Relaxed structures from a DFT study of W on Pb's site in PbTiO3 (P4mm)

They can include metastable forms and reference structures, such as a clean host or a free molecule. Learned potentials proposed many of the starting structures, and made any amorphous part.

A periodic cell (O36Pb11Ti12W, charge +4), relaxed in r2SCAN:
60
Lattice="7.6846 -3.8423 4.4826 3.8423 7.6846 -4.4826 -3.8423 7.6846 4.4826" pbc="T T T"
W 3.837 7.258 -3.803
O 3.837 5.761 -2.707
Ti 5.907 5.601 -2.209
O 2.049 9.518 -0.711
O 2.032 1.871 -0.579
O 5.854 5.655 -0.451
O 1.819 5.665 -0.441
Pb -0.018 11.29 0.045
Pb 3.817 3.805 0.129
Pb 7.62 3.8 0.127
Pb -0.001 7.677 0.07
Pb 7.661 7.666 0.08
Pb 3.887 11.395 0.057
Pb 3.864 7.725 0.208
O -0.022 1.437 1.196
O 1.7 -0.187 1.643
O 9.789 3.652 1.633
O 0.008 9.556 1.627
O 5.746 -0.035 1.702
O 1.735 3.762 1.723
O 5.713 3.77 1.742
O 7.708 5.607 1.746
O 1.914 7.664 1.72
O 1.863 11.497 1.714
O 3.756 1.793 1.764
O 7.662 1.879 1.798
O 3.807 5.681 1.762
O 5.804 7.714 1.843
O 3.881 9.617 1.814
O -0.124 5.801 1.863
Ti 1.889 1.9 2.007
Ti 9.559 5.765 2.019
Ti 1.848 5.754 2.131
Ti 5.706 1.892 2.199
Ti 5.713 5.763 2.15
Ti 1.928 9.553 2.191
Ti 5.876 9.726 2.192
Ti 9.45 1.775 2.288
O 1.668 1.846 3.753
O 5.649 -1.948 3.933
O 1.941 5.797 3.896
O 5.766 5.759 3.913
O -2.618 6.466 3.867
O 1.829 9.528 3.947
O 6.381 10.208 3.919
O 5.754 1.851 3.963
Pb 3.808 3.938 4.449
Pb 7.563 0.042 4.539
Pb 0.044 7.672 4.522
Pb 3.738 7.584 4.585
O 3.81 1.915 6.007
O 5.718 3.852 6.038
O 1.905 3.826 6.052
O -0.018 5.744 6.214
O 3.836 5.765 6.19
O 5.826 7.675 6.185
O 5.776 -0.036 6.257
Ti 5.633 2.1 6.593
Ti 5.755 5.749 6.649
Ti 1.926 5.746 6.671

A periodic cell (O69Pb22Ti23W, charge +4), relaxed in r2SCAN:
115
Lattice="-11.5269 3.8423 0 0 -11.5269 4.4826 -3.8423 7.6846 8.9651" pbc="T T T"
W -11.523 3.434 0.648
O -1.732 -0.156 1.597
O -9.801 3.675 1.611
O -9.656 0.024 1.725
O -5.796 0.008 1.691
O -3.79 1.812 1.715
O -3.867 -1.884 1.759
O -7.678 1.946 1.764
O -11.528 1.954 1.763
Ti -1.927 1.915 1.987
Ti -9.617 -1.946 2.149
Ti -5.811 -1.925 2.175
Ti -5.739 1.923 2.183
Ti -2.089 -2.034 2.258
Ti -9.452 1.809 2.291
O -1.76 1.874 3.73
O -9.752 5.695 3.729
O -5.825 -5.852 3.893
O -9.485 -5.834 3.877
O -1.919 -5.801 3.885
O -9.63 -1.962 3.905
O -5.821 -1.95 3.933
O -5.754 1.96 3.937
O -1.996 -1.968 4.004
O -9.526 1.901 4.035
Pb -11.519 -3.781 4.421
Pb -7.589 -7.662 4.501
Pb -3.835 -7.679 4.528
Pb -7.67 -3.84 4.554
Pb -11.527 -0.001 4.638
Pb -3.858 0.015 4.647
Pb -11.527 3.909 4.644
Pb -3.832 3.857 4.596
Pb -3.862 -3.873 4.65
Pb -7.661 -0.01 4.663
Pb -7.637 3.909 4.698
O -11.522 -6.232 5.637
O -1.778 -7.765 6.122
O -5.721 -7.735 6.139
O -9.733 -3.935 6.125
O -11.523 -1.927 6.116
O -7.718 -5.909 6.181
O -3.817 -5.847 6.205
O -5.784 -3.909 6.202
O -1.929 -3.87 6.208
O -7.719 -2.002 6.191
O -3.87 -1.948 6.193
O -9.584 -0.014 6.241
O -5.784 0.006 6.223
O -11.52 1.915 6.218
O -3.84 1.931 6.189
O -7.657 1.974 6.229
O -13.47 3.868 6.197
O -9.602 3.887 6.228
O -11.552 5.78 6.216
O -5.701 3.941 6.32
O -13.514 7.759 6.314
O -7.641 5.821 6.354
Ti -9.582 -5.788 6.471
Ti -5.744 -5.811 6.643
Ti -1.896 -5.782 6.626
Ti -9.633 -1.946 6.622
Ti -5.788 -1.93 6.619
Ti -1.922 -1.904 6.607
Ti -9.602 1.932 6.628
Ti -5.648 5.919 6.616
Ti -5.756 1.965 6.66
Ti -13.459 5.806 6.685
Ti -9.6 5.787 6.691
O -14.118 10.315 8.338
O -5.772 -5.827 8.395
O -13.394 -1.967 8.383
O -9.663 -1.979 8.382
O -5.789 -1.927 8.377
O -13.461 1.95 8.368
O -9.574 1.979 8.4
O -5.72 1.963 8.427
O -13.498 5.794 8.449
O -5.116 6.426 8.353
O -9.675 5.842 8.452
Pb -3.851 -3.745 8.916
Pb -7.726 -3.832 9.044
Pb -11.517 0.016 9.015
Pb -3.858 3.64 9.017
Pb -7.758 7.725 8.995
Pb -11.581 -3.835 9.109
Pb -3.856 -0.055 9.06
Pb -7.704 -0.041 9.051
Pb -7.799 3.747 9.065
Pb -11.561 3.808 9.058
Pb -11.462 7.619 9.079
O -3.843 -5.7 10.465
O -5.772 -3.829 10.499
O -13.454 0.019 10.49
O -7.715 -1.958 10.597
O -9.599 -0.013 10.646
O -11.524 1.905 10.609
O -3.856 1.913 10.64
O -7.696 1.952 10.64
O -9.648 -3.847 10.655
O -3.854 -1.928 10.666
O -5.798 -0.01 10.666
O -13.452 3.833 10.682
O -9.621 3.85 10.664
O -5.737 3.867 10.656
O -11.555 5.795 10.662
O -11.611 -1.87 10.842
Ti -9.632 -1.932 11.098
Ti -5.782 -1.928 11.09
Ti -13.546 -1.759 11.082
Ti -13.456 1.919 11.103
Ti -9.633 1.898 11.089
Ti -5.788 1.894 11.093
O -5.894 -1.978 12.835
O -9.528 -1.968 12.864

A periodic cell (O69Pb22Ti23W, charge +2, atomic moments summing to 1.9 μB), relaxed in r2SCAN:
115
Lattice="-11.5269 3.8423 0 0 -11.5269 4.4826 -3.8423 7.6846 8.9651" pbc="T T T"
W -0.286 0 0.602
O -9.912 3.838 1.383
O -11.606 2.06 1.635
O -3.842 -1.869 1.699
O -9.674 0.043 1.705
O -5.816 0.03 1.693
O -1.905 0.004 1.738
O -3.842 1.898 1.691
O -7.74 2.037 1.675
Ti -9.623 -1.933 2.144
Ti -5.796 -1.906 2.134
Ti -9.614 1.933 2.082
Ti -5.797 1.948 2.129
Ti -1.995 -2 2.219
Ti -1.995 1.999 2.205
O -9.628 2.033 3.832
O -9.606 5.663 3.806
O -9.658 -5.76 3.881
O -5.742 -5.806 3.905
O -1.901 -5.749 3.931
O -9.628 -1.951 3.902
O -5.8 -1.917 3.89
O -5.796 1.966 3.883
O -1.95 -1.956 3.967
O -1.95 1.968 3.954
Pb -7.725 -7.693 4.465
Pb -11.503 -3.827 4.543
Pb -3.894 -7.62 4.579
Pb -7.681 -3.821 4.558
Pb -3.854 -3.834 4.613
Pb -11.504 0.021 4.613
Pb -7.673 0.036 4.61
Pb -3.872 0.02 4.639
Pb -3.863 3.849 4.61
Pb -11.487 3.873 4.629
Pb -7.653 3.907 4.667
O -5.735 -7.695 6.105
O -11.599 -5.901 6.112
O -7.733 -5.883 6.125
O -7.705 -1.942 6.14
O -1.887 -7.702 6.164
O -3.841 -5.782 6.159
O -9.657 -3.878 6.166
O -5.813 -3.868 6.166
O -1.916 -3.839 6.18
O -11.509 -1.912 6.156
O -3.861 -1.933 6.192
O -9.589 0.019 6.195
O -5.79 0.011 6.18
O -11.502 1.942 6.199
O -3.859 1.922 6.208
O -7.675 1.956 6.199
O -13.463 3.854 6.193
O -9.586 3.87 6.225
O -11.514 5.769 6.214
O -13.456 7.687 6.166
O -7.63 5.815 6.327
O -5.723 3.901 6.352
Ti -9.606 -5.762 6.537
Ti -5.785 -5.784 6.591
Ti -1.897 -5.75 6.601
Ti -9.599 -1.907 6.628
Ti -5.781 -1.916 6.618
Ti -1.908 -1.903 6.614
Ti -13.449 5.777 6.634
Ti -9.587 1.938 6.673
Ti -5.766 1.952 6.689
Ti -9.579 5.779 6.7
Ti -5.633 5.867 6.683
O -5.801 -5.805 8.343
O -13.416 -1.926 8.356
O -9.57 -1.922 8.386
O -5.802 -1.911 8.372
O -13.425 1.93 8.373
O -5.776 1.882 8.445
O -9.556 1.953 8.433
O -13.46 5.804 8.4
O -5.283 6.287 8.408
O -13.486 9.579 8.361
O -9.624 5.805 8.46
Pb -3.768 -3.847 8.954
Pb -11.562 7.679 9.047
Pb -7.668 -3.858 9.087
Pb -11.516 -3.837 9.105
Pb -7.624 -0.073 9.146
Pb -11.499 -0.02 9.077
Pb -3.838 -0.011 9.06
Pb -11.552 3.832 9.083
Pb -7.739 3.758 9.103
Pb -3.83 3.831 9.051
Pb -7.774 7.69 9.071
O -3.818 -5.743 10.55
O -5.716 -3.853 10.494
O -3.817 -1.947 10.541
O -13.418 -0.004 10.619
O -9.603 -3.855 10.67
O -11.509 -1.931 10.665
O -9.576 -0.018 10.683
O -11.512 1.921 10.679
O -7.66 1.923 10.672
O -3.847 1.92 10.651
O -13.46 3.842 10.651
O -9.584 3.848 10.666
O -5.745 3.853 10.692
O -11.553 5.778 10.662
O -7.623 -1.982 10.78
O -5.722 -0.069 10.81
Ti -13.438 -1.913 11.095
Ti -9.568 -1.94 11.131
Ti -13.444 1.9 11.099
Ti -9.599 1.906 11.109
Ti -5.743 1.878 11.141
Ti -5.628 -2.042 11.151
O -5.278 -2.454 12.879
O -9.622 -1.947 12.889

A periodic cell (O36Pb11Ti12W, charge +2, atomic moments summing to 1.9 μB), relaxed in r2SCAN:
60
Lattice="7.6846 -3.8423 4.4826 3.8423 7.6846 -4.4826 -3.8423 7.6846 4.4826" pbc="T T T"
W 3.694 7.531 -3.988
O 3.821 5.84 -2.811
Ti 5.825 5.747 -2.268
O 1.968 1.945 -0.621
O 1.875 5.708 -0.514
O 5.74 5.815 -0.512
O 1.982 9.599 -0.546
Pb 3.83 3.83 0.129
Pb 7.675 3.825 0.114
Pb -0.029 3.874 0.142
Pb 0.009 7.705 0.078
Pb 7.666 7.722 0.101
Pb 0 11.522 0.098
Pb 3.854 11.503 0.129
Pb 3.871 7.717 0.156
O 1.71 -0.05 1.545
O -0.045 1.712 1.533
O 3.808 1.816 1.722
O 7.714 1.956 1.672
O 1.831 3.813 1.728
O 5.749 3.82 1.687
O 9.687 3.818 1.664
O 7.74 5.708 1.653
O 3.836 5.752 1.734
O 1.942 7.711 1.724
O 5.833 7.746 1.749
O 0.022 9.612 1.666
O 1.874 11.576 1.709
O 5.853 -0.049 1.781
O -0.052 5.823 1.83
O 3.892 9.692 1.783
Ti 1.891 1.896 2.069
Ti 5.773 1.879 2.13
Ti 5.768 5.772 2.093
Ti 5.865 9.709 2.132
Ti 9.557 1.871 2.212
Ti 1.876 5.795 2.153
Ti 9.597 5.824 2.185
Ti 1.929 9.605 2.166
O 6.361 -2.518 3.799
O 1.821 1.823 3.822
O 5.824 5.773 3.843
O -2.509 6.352 3.817
O 5.81 1.923 3.882
O 1.949 5.833 3.911
O 1.875 9.579 3.925
O 6.226 10.057 3.869
Pb 3.912 3.898 4.353
Pb 3.78 7.642 4.537
Pb 0.005 7.667 4.603
O 3.844 1.95 5.947
O 1.952 3.844 5.941
O 5.759 3.891 6.004
O 3.904 5.77 5.987
O 5.8 7.715 6.148
O 5.782 0.017 6.294
O 0.016 5.791 6.316
Ti 5.657 2.103 6.626
Ti 2.106 5.65 6.614
Ti 5.805 5.781 6.602

A periodic cell (O36Pb11Ti12W, charge +3, atomic moments summing to 0.9 μB), relaxed in r2SCAN:
60
Lattice="7.6846 -3.8423 4.4826 3.8423 7.6846 -4.4826 -3.8423 7.6846 4.4826" pbc="T T T"
W 3.905 7.616 -4.002
O 3.859 5.907 -2.878
Ti 5.807 5.716 -2.276
O 1.969 9.583 -0.588
O 1.922 5.841 -0.501
O 5.734 5.772 -0.522
Pb -0.08 3.904 0.106
Pb 7.751 3.869 0.078
Pb 0.009 7.722 0.122
Pb 7.693 7.71 0.101
Pb 3.842 11.458 0.147
Pb 3.885 3.924 0.177
Pb 3.868 7.765 0.228
Pb -0.058 11.432 0.212
O 0 1.714 1.528
O 9.832 3.841 1.529
O 1.747 -0.041 1.609
O 5.831 0.003 1.662
O 3.785 1.843 1.724
O 7.761 2.012 1.701
O 5.725 3.848 1.692
O 7.743 5.674 1.687
O 1.837 11.544 1.747
O 1.83 3.826 1.753
O -0.061 5.841 1.826
O 3.842 5.755 1.754
O 1.95 7.729 1.769
O 5.848 7.755 1.834
O -0.058 9.561 1.872
O 3.896 9.707 1.855
Ti 5.797 1.94 2.093
Ti 5.786 5.821 2.149
Ti 9.6 5.806 2.141
Ti 9.594 1.882 2.231
Ti 1.924 1.959 2.153
Ti 1.872 5.812 2.169
Ti 5.921 9.783 2.157
Ti 1.905 9.604 2.259
O 5.952 -2.05 3.836
O 5.825 1.883 3.848
O 6.425 10.279 3.84
O 1.844 1.899 3.905
O 5.821 5.774 3.904
O 1.932 5.858 3.926
O -2.395 6.232 3.907
O -2.573 8.954 3.878
O 1.912 9.595 4.015
Pb 3.875 3.896 4.366
Pb 0.034 7.673 4.576
Pb 3.821 7.67 4.551
O 3.87 1.942 5.97
O 5.713 3.846 6.011
O 1.954 3.885 5.979
O 3.871 5.797 5.995
O -0.014 5.809 6.237
O 5.806 0.018 6.26
O 5.805 7.687 6.372
Ti 1.973 5.764 6.574
Ti 5.676 2.034 6.667
Ti 5.628 5.622 6.69

A periodic cell (O36Pb11Ti12W, charge +3, atomic moments summing to 0.9 μB), relaxed in r2SCAN:
60
Lattice="7.6846 -3.8423 4.4826 3.8423 7.6846 -4.4826 -3.8423 7.6846 4.4826" pbc="T T T"
W 3.748 7.758 -4.022
O 3.808 5.972 -2.979
Ti 5.776 5.749 -2.361
O 5.655 5.817 -0.609
O 1.907 9.665 -0.569
O 1.958 5.811 -0.55
Pb -0.019 3.89 0.047
Pb 7.672 3.845 0.071
Pb 3.892 3.903 0.117
Pb 0.02 7.706 0.083
Pb 7.631 7.728 0.057
Pb 3.799 11.508 0.125
Pb 3.871 7.756 0.199
Pb -0.037 11.451 0.162
O 1.68 -0.015 1.499
O -0.044 1.77 1.567
O 5.728 3.835 1.644
O 9.746 3.89 1.565
O 5.873 -0.058 1.725
O 3.803 1.799 1.709
O 7.76 1.997 1.65
O 1.862 3.792 1.699
O 3.843 5.743 1.712
O 7.706 5.706 1.655
O -0.002 5.778 1.663
O 1.944 7.715 1.741
O 1.801 11.556 1.738
O 5.818 7.744 1.796
O -0.057 9.544 1.864
O 3.889 9.705 1.857
Ti 1.943 1.928 2.118
Ti 5.792 1.894 2.067
Ti 1.908 5.788 2.121
Ti 5.772 5.809 2.136
Ti 5.922 9.768 2.139
Ti 9.6 1.854 2.183
Ti 9.548 5.826 2.157
Ti 1.907 9.593 2.237
O 6.234 -2.368 3.847
O 5.823 1.892 3.819
O -1.989 5.825 3.845
O -2.577 8.921 3.847
O 6.432 10.278 3.819
O 1.897 1.831 3.87
O 1.904 5.832 3.88
O 5.813 5.751 3.887
O 1.922 9.568 3.998
Pb 3.909 3.824 4.348
Pb 3.814 7.636 4.542
Pb 0.023 7.597 4.551
O 1.962 3.867 5.948
O 3.869 1.912 5.964
O 5.746 3.808 5.994
O 3.876 5.744 5.959
O 5.809 -0.017 6.128
O 0.003 5.803 6.281
O 5.794 7.666 6.349
Ti 5.766 1.925 6.584
Ti 2.044 5.679 6.602
Ti 5.655 5.569 6.656

A periodic cell (O36Pb11Ti12W, charge +3, atomic moments summing to 1 μB), relaxed in r2SCAN:
60
Lattice="7.6846 -3.8423 4.4826 3.8423 7.6846 -4.4826 -3.8423 7.6846 4.4826" pbc="T T T"
W 3.893 7.304 -3.828
O 3.872 5.829 -2.64
Ti 5.91 5.66 -2.187
O 2.076 9.554 -0.672
O 2.032 1.903 -0.588
O 1.844 5.707 -0.455
O 5.874 5.709 -0.427
Pb 3.845 3.837 0.14
Pb 7.704 3.836 0.131
Pb 0.02 7.707 0.073
Pb 7.713 7.682 0.093
Pb 0 11.364 0.057
Pb 3.908 11.447 0.092
Pb 3.892 7.755 0.204
O 0.01 1.519 1.325
O 9.78 3.719 1.618
O 0.035 9.592 1.635
O 1.79 -0.124 1.658
O 5.78 -0.001 1.689
O 1.777 3.799 1.725
O 5.752 3.806 1.741
O 7.748 5.65 1.737
O 1.946 7.7 1.72
O 1.887 11.542 1.734
O 3.793 1.842 1.756
O 7.701 1.913 1.766
O 3.839 5.718 1.76
O 5.836 7.737 1.824
O 3.904 9.656 1.815
O -0.087 5.837 1.855
Ti 1.909 1.925 2.048
Ti 1.877 5.789 2.132
Ti 5.759 5.792 2.136
Ti 9.617 5.782 2.055
Ti 5.748 1.925 2.183
Ti 1.951 9.594 2.195
Ti 5.905 9.741 2.193
Ti 9.509 1.835 2.27
O 1.719 1.901 3.797
O 5.714 -1.912 3.926
O 5.801 1.883 3.947
O 1.966 5.821 3.895
O 5.811 5.796 3.901
O -2.571 6.43 3.852
O 1.855 9.565 3.947
O 6.366 10.109 3.91
Pb 3.839 3.962 4.45
Pb 7.611 0.042 4.555
Pb 3.774 7.631 4.58
Pb 0.033 7.702 4.552
O 3.849 1.948 5.988
O 5.75 3.889 6.032
O 1.944 3.87 6.06
O 0.013 5.774 6.23
O 3.871 5.806 6.172
O 5.856 7.713 6.178
O 5.81 -0.002 6.265
Ti 5.663 2.115 6.594
Ti 5.786 5.782 6.638
Ti 1.958 5.776 6.662

A periodic cell (O36Pb11Ti12W, charge +4), relaxed in HSE06:
60
Lattice="7.6846 -3.8423 4.4826 3.8423 7.6846 -4.4826 -3.8423 7.6846 4.4826" pbc="T T T"
W 3.753 7.601 -3.926
O 3.782 5.943 -2.91
Ti 5.861 5.73 -2.259
O 1.938 1.917 -0.642
O 1.848 5.729 -0.585
O 1.948 9.603 -0.591
O 5.716 5.804 -0.545
Pb 7.612 3.811 0.112
Pb 3.835 3.887 0.139
Pb 0.023 7.729 0.083
Pb 7.646 7.743 0.126
Pb -0.036 11.485 0.089
Pb -0.051 4.01 0.195
Pb 3.853 7.723 0.19
Pb 3.861 11.502 0.156
O 1.645 -0.018 1.516
O -0.032 1.664 1.501
O 9.767 3.797 1.558
O 3.804 1.819 1.736
O 7.703 1.975 1.671
O 1.812 3.837 1.737
O 5.734 3.821 1.669
O 7.747 5.691 1.655
O 3.821 5.763 1.739
O 1.932 7.726 1.732
O 5.828 7.747 1.736
O 0.012 9.619 1.661
O 1.838 11.604 1.728
O 5.849 -0.072 1.791
O -0.101 5.842 1.842
O 3.873 9.706 1.771
Ti 5.77 1.88 2.149
Ti 1.931 1.968 2.077
Ti 5.755 5.772 2.103
Ti 5.828 9.688 2.145
Ti 9.515 1.851 2.173
Ti 1.857 5.831 2.176
Ti 9.558 5.879 2.182
Ti 1.909 9.615 2.179
O 6.626 -2.755 3.772
O 1.834 1.869 3.789
O 5.823 5.788 3.816
O -2.774 6.643 3.78
O 6.125 9.967 3.837
O 5.804 1.936 3.861
O 1.941 5.857 3.895
O 1.87 9.568 3.906
Pb 3.891 3.894 4.337
Pb 3.785 7.654 4.543
Pb 0.108 7.668 4.66
O 3.85 1.967 5.958
O 1.951 3.873 5.957
O 5.745 3.899 5.996
O 3.898 5.774 5.988
O 5.811 7.72 6.155
O 5.762 0.033 6.326
O 0.011 5.793 6.366
Ti 5.583 2.211 6.642
Ti 2.199 5.593 6.641
Ti 5.817 5.8 6.63

A periodic cell (O36Pb11Ti12W, charge +3, net moment 1 μB), relaxed in HSE06:
60
Lattice="7.6846 -3.8423 4.4826 3.8423 7.6846 -4.4826 -3.8423 7.6846 4.4826" pbc="T T T"
W 3.834 7.672 -4.088
O 3.823 5.94 -2.969
Ti 5.787 5.739 -2.309
O 1.93 5.824 -0.599
O 5.673 5.797 -0.596
O 1.953 9.576 -0.627
Pb 7.711 3.828 0.099
Pb 0.017 7.708 0.127
Pb 7.65 7.715 0.124
Pb -0.043 3.924 0.164
Pb 3.883 3.916 0.181
Pb 3.845 7.73 0.2
Pb -0.053 11.466 0.197
Pb 3.826 11.461 0.182
O 1.704 -0.026 1.523
O -0.018 1.728 1.498
O 9.799 3.841 1.492
O 7.739 5.682 1.65
O 5.86 -0.057 1.745
O 3.793 1.822 1.71
O 7.748 1.995 1.659
O 1.837 3.814 1.719
O 5.725 3.828 1.662
O 3.838 5.749 1.731
O 1.816 11.557 1.735
O -0.06 5.826 1.807
O 1.95 7.716 1.755
O 5.84 7.74 1.78
O -0.056 9.546 1.84
O 3.889 9.704 1.824
Ti 1.919 1.931 2.114
Ti 5.794 1.895 2.108
Ti 5.782 5.788 2.132
Ti 9.589 5.804 2.141
Ti 5.888 9.733 2.135
Ti 9.591 1.877 2.169
Ti 1.874 5.806 2.178
Ti 1.887 9.591 2.245
O 6.328 -2.47 3.777
O 1.849 1.859 3.828
O 5.824 1.913 3.818
O 5.827 5.755 3.843
O -2.477 6.306 3.808
O -2.473 9.031 3.827
O 6.335 10.171 3.786
O 1.933 5.838 3.894
O 1.905 9.562 3.962
Pb 3.89 3.86 4.351
Pb 0.041 7.636 4.645
Pb 3.804 7.648 4.583
O 3.859 1.937 5.941
O 1.959 3.856 5.94
O 5.719 3.843 5.982
O 3.879 5.75 5.963
O 5.783 0.008 6.245
O -0.002 5.779 6.299
O 5.794 7.675 6.3
Ti 5.652 2.057 6.635
Ti 2.071 5.649 6.604
Ti 5.669 5.633 6.665

A periodic cell (O36Pb11Ti12W, charge +2, net moment 2 μB), relaxed in HSE06:
60
Lattice="7.6846 -3.8423 4.4826 3.8423 7.6846 -4.4826 -3.8423 7.6846 4.4826" pbc="T T T"
W 3.85 7.971 -3.878
O 3.828 6.075 -3.087
Ti 5.782 5.771 -2.399
O 1.986 5.842 -0.694
O 5.619 5.794 -0.689
O 1.435 1.465 -0.572
O 1.828 9.674 -0.594
Pb 7.691 3.814 0.068
Pb 0.001 3.949 0.108
Pb 3.906 3.927 0.108
Pb -0.011 7.718 0.13
Pb 3.811 7.716 0.12
Pb 7.628 7.759 0.132
Pb -0.065 11.525 0.117
Pb 3.826 11.547 0.14
O 1.785 0.065 1.602
O 5.734 3.858 1.633
O 9.741 3.937 1.579
O 0.003 5.79 1.648
O 5.752 7.704 1.647
O -0.001 1.918 1.708
O 3.85 1.88 1.694
O 7.725 2.014 1.66
O 1.909 3.852 1.673
O 3.827 5.778 1.66
O 7.688 5.762 1.653
O 1.923 7.719 1.706
O 3.81 9.684 1.685
O 1.792 11.583 1.698
O 5.847 -0.035 1.779
O -0.071 9.568 1.839
Ti 5.787 1.902 2.121
Ti 9.599 1.917 2.076
Ti 1.912 5.807 2.142
Ti 5.751 5.771 2.116
Ti 5.747 9.626 2.127
Ti 2.008 2.003 2.154
Ti 9.518 5.852 2.171
Ti 1.877 9.618 2.176
O 5.798 1.946 3.836
O 5.785 5.788 3.831
O 5.728 9.639 3.836
O 6.302 -2.36 3.88
O 1.984 1.941 3.873
O -1.877 5.807 3.86
O 1.9 5.812 3.861
O 1.959 9.616 3.899
Pb 3.869 3.815 4.522
Pb 0.068 7.616 4.632
Pb 3.854 7.676 4.582
O 3.878 5.759 6.042
O 5.79 0.01 6.14
O 3.845 1.906 6.135
O 5.742 3.837 6.095
O 1.935 3.865 6.077
O 0.011 5.795 6.29
O 5.799 7.704 6.261
Ti 5.751 1.943 6.635
Ti 5.689 5.638 6.702
Ti 2.073 5.661 6.672

A periodic cell (O36Pb11Ti12W, charge +3, net moment 1 μB), relaxed in DD-RSH-CAM:
60
Lattice="7.6846 -3.8423 4.4826 3.8423 7.6846 -4.4826 -3.8423 7.6846 4.4826" pbc="T T T"
W 3.832 7.67 -4.079
O 3.824 5.94 -2.963
Ti 5.786 5.734 -2.316
O 1.935 5.832 -0.615
O 5.667 5.796 -0.615
O 1.959 9.569 -0.644
Pb 7.712 3.833 0.114
Pb 0.016 7.707 0.141
Pb 7.645 7.723 0.146
Pb -0.052 3.933 0.175
Pb 3.884 3.923 0.188
Pb 3.848 7.734 0.221
Pb -0.057 11.459 0.212
Pb 3.832 11.452 0.203
O 1.702 -0.028 1.527
O -0.017 1.724 1.505
O 9.801 3.843 1.499
O 5.856 -0.056 1.735
O 3.795 1.82 1.698
O 7.747 1.999 1.661
O 1.835 3.818 1.711
O 5.728 3.835 1.651
O 3.84 5.748 1.721
O 7.737 5.682 1.654
O 1.811 11.551 1.738
O -0.057 5.823 1.8
O 1.947 7.717 1.759
O 5.85 7.742 1.776
O -0.054 9.549 1.837
O 3.89 9.707 1.819
Ti 1.921 1.934 2.099
Ti 5.792 1.901 2.094
Ti 5.782 5.791 2.13
Ti 9.588 5.807 2.137
Ti 5.892 9.735 2.147
Ti 9.591 1.879 2.167
Ti 1.878 5.806 2.174
Ti 1.889 9.589 2.248
O 6.32 -2.465 3.773
O 1.854 1.86 3.802
O 5.811 1.921 3.793
O 5.816 5.747 3.828
O -2.475 6.301 3.804
O -2.47 9.032 3.824
O 6.33 10.167 3.788
O 1.947 5.833 3.876
O 1.909 9.561 3.951
Pb 3.891 3.857 4.364
Pb 3.805 7.641 4.603
Pb 0.045 7.625 4.657
O 3.856 1.939 5.951
O 5.719 3.843 5.989
O 1.958 3.854 5.951
O 3.877 5.747 5.972
O 5.787 0.009 6.239
O -0.005 5.776 6.295
O 5.796 7.676 6.298
Ti 5.648 2.061 6.64
Ti 2.073 5.646 6.61
Ti 5.665 5.626 6.67

A periodic cell (O36Pb11Ti12W, charge +2, net moment 2 μB), relaxed in DD-RSH-CAM:
60
Lattice="7.6846 -3.8423 4.4826 3.8423 7.6846 -4.4826 -3.8423 7.6846 4.4826" pbc="T T T"
W 3.849 7.973 -3.877
O 3.825 6.077 -3.078
Ti 5.778 5.773 -2.405
O 1.984 5.842 -0.711
O 5.616 5.794 -0.707
O 1.44 1.468 -0.581
O 1.831 9.673 -0.613
Pb 7.687 3.811 0.082
Pb 3.911 3.932 0.124
Pb 0.002 3.952 0.128
Pb -0.013 7.72 0.146
Pb 3.808 7.714 0.13
Pb 7.623 7.763 0.15
Pb -0.066 11.519 0.134
Pb 3.828 11.544 0.155
O 1.782 0.067 1.596
O 5.735 3.86 1.634
O 9.744 3.941 1.574
O 5.752 7.706 1.646
O 0.002 1.914 1.702
O 3.852 1.881 1.698
O 7.725 2.012 1.657
O 1.912 3.853 1.681
O 0.004 5.791 1.65
O 3.83 5.78 1.658
O 7.688 5.766 1.66
O 1.922 7.719 1.706
O 3.81 9.68 1.684
O 1.798 11.583 1.696
O 5.848 -0.037 1.776
O -0.073 9.567 1.836
Ti 5.787 1.902 2.121
Ti 9.598 1.921 2.071
Ti 2.01 2.001 2.15
Ti 1.914 5.807 2.141
Ti 5.754 5.773 2.116
Ti 5.745 9.626 2.126
Ti 9.521 5.851 2.164
Ti 1.877 9.618 2.174
O 5.801 1.945 3.824
O -1.883 5.81 3.847
O 1.904 5.812 3.848
O 5.78 5.786 3.818
O 5.73 9.642 3.823
O 6.294 -2.356 3.872
O 1.989 1.94 3.857
O 1.958 9.618 3.884
Pb 3.869 3.814 4.538
Pb 0.074 7.614 4.646
Pb 3.854 7.668 4.598
O 5.789 0.012 6.146
O 3.845 1.907 6.138
O 5.741 3.836 6.103
O 1.936 3.863 6.084
O 3.876 5.752 6.052
O 0.008 5.793 6.28
O 5.793 7.706 6.256
Ti 5.752 1.942 6.635
Ti 5.687 5.636 6.705
Ti 2.073 5.659 6.675

A periodic cell (O36Pb11Ti12W, charge +4), relaxed in HSE06:
60
Lattice="7.6846 -3.8423 4.4826 3.8423 7.6846 -4.4826 -3.8423 7.6846 4.4826" pbc="T T T"
W 3.846 7.69 -3.844
O 3.805 5.978 -2.917
Ti 5.861 5.711 -2.252
O 1.917 1.905 -0.591
O 1.858 5.768 -0.602
O 1.89 9.605 -0.578
O 5.722 5.757 -0.535
Pb 7.631 3.777 0.073
Pb 3.841 3.872 0.121
Pb 0.007 7.735 0.084
Pb 3.82 7.691 0.147
Pb 7.674 7.732 0.117
Pb 3.859 11.525 0.146
Pb -0.074 4.039 0.229
O 9.806 3.817 1.549
O 1.702 0.023 1.598
O 0.007 1.724 1.583
O 7.747 5.684 1.636
O 5.817 7.713 1.623
O 3.835 1.852 1.739
O 7.714 1.988 1.673
O 5.74 3.816 1.651
O 1.835 3.867 1.737
O 3.816 5.767 1.698
O 1.926 7.725 1.696
O -0.007 9.615 1.681
O 3.841 9.693 1.664
O 1.83 11.597 1.718
O 5.839 -0.069 1.808
O -0.112 5.839 1.84
Ti 1.978 2.016 2.112
Ti 5.758 5.753 2.056
Ti 1.895 9.618 2.144
Ti 5.755 9.608 2.078
Ti 5.785 1.884 2.154
Ti 9.527 1.864 2.158
Ti 1.867 5.84 2.164
Ti 9.54 5.879 2.192
Ti -1.868 9.65 2.197
O 6.68 -2.797 3.816
O 1.899 1.945 3.826
O 5.818 5.817 3.774
O -2.827 6.694 3.819
O 5.809 9.633 3.778
O 5.808 1.955 3.867
O 1.956 5.862 3.881
O 1.925 9.574 3.875
Pb 3.882 3.896 4.344
Pb 7.602 7.649 4.546
Pb 3.825 7.68 4.515
Pb 0.162 7.637 4.702
O 3.865 1.953 5.982
O 1.944 3.892 5.984
O 5.734 3.91 6.025
O 3.91 5.783 6.023
O 5.83 7.719 6.19
O 5.761 0.017 6.325
O -0.007 5.795 6.357
Ti 5.553 2.244 6.665
Ti 2.244 5.568 6.673
